Monoclinic Ti3ZnCu2Ga6 from first principles

Ti3ZnCu2Ga6 was built from TiZnGa2 (P4/mmm) by replacing 66.7% of the Zn by Cu in an ordered pattern.

Method
The geometry is from r2SCAN (500 eV cutoff) under symmetry constraints. Values from PBEsol and the machine-learned potential PET-OMat-S follow a separate relaxation.

Computing times, on virtual CPUs of a shared AMD EPYC server
Method | k-points | One run
r2SCAN | 7×7×5 | 98 s on 1 CPU
PBEsol | 7×7×5 | 83 s on 1 CPU
PET-OMat-S | n/a | under 1 s on 1 CPU
One run is the wall time to compute the 12-atom cell from scratch, at fixed geometry with those k-points, plus any analysis of its bands, orbitals and charges, which differs between methods.

The density of states is a broadened average over interpolated bands, and can be 20% or more from the value at the Fermi level itself.

Structure
data_Ti3ZnCu2Ga6
_symmetry_space_group_name_H-M 'C2/m'
_symmetry_Int_Tables_number 12
_cell_length_a 9.38
_cell_length_b 5.526
_cell_length_c 6.689
_cell_angle_alpha 90
_cell_angle_beta 91.8
_cell_angle_gamma 90
loop_
_atom_site_label
_atom_site_fract_x
_atom_site_fract_y
_atom_site_fract_z
Ti1 0 0 0
Ti2 0.335 0 0.3305
Cu1 0.1691 0 0.6684
Zn1 0 0.5 0
Ga1 0.25 0.25 0
Ga2 0.0851 0.2458 0.3392

Properties
Property | Method and value
Formation energy (eV/atom) | r2SCAN gives −0.416, PBEsol gives −0.432, PET-OMat-S gives −0.383
Volume per atom (Å³) | r2SCAN gives 14.44, PBEsol gives 14.21, PET-OMat-S gives 14.86
Bulk modulus (GPa) | PBEsol gives 128, PET-OMat-S gives 107
Density of states within 0.4 eV of E_F (states/eV per atom) | r2SCAN gives 0.34, PBEsol gives 0.36
Shear modulus (GPa) | PBEsol gives 79, PET-OMat-S gives 61
Debye temperature from elasticity (K) | PBEsol gives 447, PET-OMat-S gives 397

It has no band gap in r2SCAN, and the states at the Fermi level are mainly Ti d.

Stability
At 0 K, r2SCAN finds no imaginary vibration at the zone centre. Its r2SCAN energy of mixing from TiZnGa2 and TiCuGa2 in the P4/mmm structure is −9 meV/atom.